Computed properties of AgC2O2 (P21/c)

The starting structure is a calculated one from the Materials Cloud three-dimensional crystals database, as copied in the data set Massive Atomic Diversity.

How was it computed?
Structure relaxed by PBEsol in the program VASP.

Computing times, on virtual CPUs of a shared Intel Xeon server
Method | k-points | One run
PBEsol (VASP) | 6×3×2 | not given
mBEEF (VASP) | 6×3×2 | not given
r2SCAN (GPAW) | 6×3×2 | 12 min on 8 CPUs
sX-LDA (VASP) | 4×2×1 | not given
HSE06 (VASP) | 5×2×2 | not given
One run is the wall time to compute the 20-atom cell from scratch, at fixed geometry with those k-points, plus any analysis of its bands, orbitals and charges, which differs between methods. Semilocal runs correct the energies, forces and stresses of HSE06 (VASP) for a coarse k-mesh, and a single run's time leaves them out.

The formation energy's elemental references include diamond-cubic C.

Where are the atoms?
data_AgC2O2
_symmetry_space_group_name_H-M 'P21/c'
_symmetry_Int_Tables_number 14
_cell_length_a 3.296
_cell_length_b 8.2
_cell_length_c 9.773
_cell_angle_alpha 90
_cell_angle_beta 92.34
_cell_angle_gamma 90
loop_
_atom_site_label
_atom_site_fract_x
_atom_site_fract_y
_atom_site_fract_z
C1 0.0778 0.9657 0.0999
C2 0.1104 0.1162 0.02
O1 0.171 0.9148 0.2187
O2 0.2536 0.2562 0.0446
Ag1 0.2283 0.0721 0.3862

What does the calculation predict?
Property | PBEsol
Formation energy (eV/atom) | −0.364
Mean static permittivity | 7.0
Bulk modulus (GPa) | 22
Mean electronic permittivity | 4.63
Shear modulus (GPa) | 9

The machine-learned potential MACE-MPA-0 has no result, as it relaxes the crystal to another structure.

What is known of its stability?
At 0 K, PBEsol finds no imaginary vibration at the zone centre.